Relaxed structures: Mo2SeTe3

Biaxial strain was applied to Mo2SeTe3 in the (0001) plane. Positive strain is tensile. The atoms and the rest of the lattice relaxed, so that the only stress is the imposed one.

Mo2SeTe3 (P3m1), relaxed in rev-vdW-DF2 (Quantum ESPRESSO):
{"group": "P3m1", "cell": {"a": 3.479, "c": 13.891}, "sites": [["Mo", "1a", 0, 0, 0.7623], ["Mo", "1c", "2/3", "1/3", 0.2467], ["Se", "1a", 0, 0, 0.1321], ["Te", "1a", 0, 0, 0.3797], ["Te", "1c", "2/3", "1/3", 0.6305], ["Te", "1c", "2/3", "1/3", 0.8945]]}

Mo2SeTe3 (P3m1), -1% biaxial strain in the (0001) plane, relaxed in rev-vdW-DF2 (Quantum ESPRESSO):
{"group": "P3m1", "cell": {"a": 3.444, "c": 13.967}, "sites": [["Mo", "1a", 0, 0, 0.7622], ["Mo", "1c", "2/3", "1/3", 0.2468], ["Se", "1a", 0, 0, 0.132], ["Te", "1a", 0, 0, 0.3801], ["Te", "1c", "2/3", "1/3", 0.6301], ["Te", "1c", "2/3", "1/3", 0.8946]]}

Mo2SeTe3 (P3m1), -0.5% biaxial strain in the (0001) plane, relaxed in rev-vdW-DF2 (Quantum ESPRESSO):
{"group": "P3m1", "cell": {"a": 3.461, "c": 13.929}, "sites": [["Mo", "1a", 0, 0, 0.7623], ["Mo", "1c", "2/3", "1/3", 0.2467], ["Se", "1a", 0, 0, 0.132], ["Te", "1a", 0, 0, 0.3799], ["Te", "1c", "2/3", "1/3", 0.6303], ["Te", "1c", "2/3", "1/3", 0.8946]]}

Mo2SeTe3 (P3m1), +0.5% biaxial strain in the (0001) plane, relaxed in rev-vdW-DF2 (Quantum ESPRESSO):
{"group": "P3m1", "cell": {"a": 3.496, "c": 13.859}, "sites": [["Mo", "1a", 0, 0, 0.7623], ["Mo", "1c", "2/3", "1/3", 0.2467], ["Se", "1a", 0, 0, 0.1322], ["Te", "1a", 0, 0, 0.3796], ["Te", "1c", "2/3", "1/3", 0.6307], ["Te", "1c", "2/3", "1/3", 0.8943]]}

Mo2SeTe3 (P3m1), +1% biaxial strain in the (0001) plane, relaxed in rev-vdW-DF2 (Quantum ESPRESSO):
{"group": "P3m1", "cell": {"a": 3.514, "c": 13.825}, "sites": [["Mo", "1a", 0, 0, 0.7623], ["Mo", "1c", "2/3", "1/3", 0.2467], ["Se", "1a", 0, 0, 0.1323], ["Te", "1a", 0, 0, 0.3794], ["Te", "1c", "2/3", "1/3", 0.6309], ["Te", "1c", "2/3", "1/3", 0.8942]]}

Mo2SeTe3 (P3m1), +1% biaxial strain in the (0001) plane, other dimensions held, relaxed in rev-vdW-DF2 (Quantum ESPRESSO):
{"group": "P3m1", "cell": {"a": 3.514, "c": 13.896}, "sites": [["Mo", "1a", 0, 0, 0.7623], ["Mo", "1c", "2/3", "1/3", 0.2467], ["Se", "1a", 0, 0, 0.1329], ["Te", "1a", 0, 0, 0.3789], ["Te", "1c", "2/3", "1/3", 0.6314], ["Te", "1c", "2/3", "1/3", 0.8935]]}
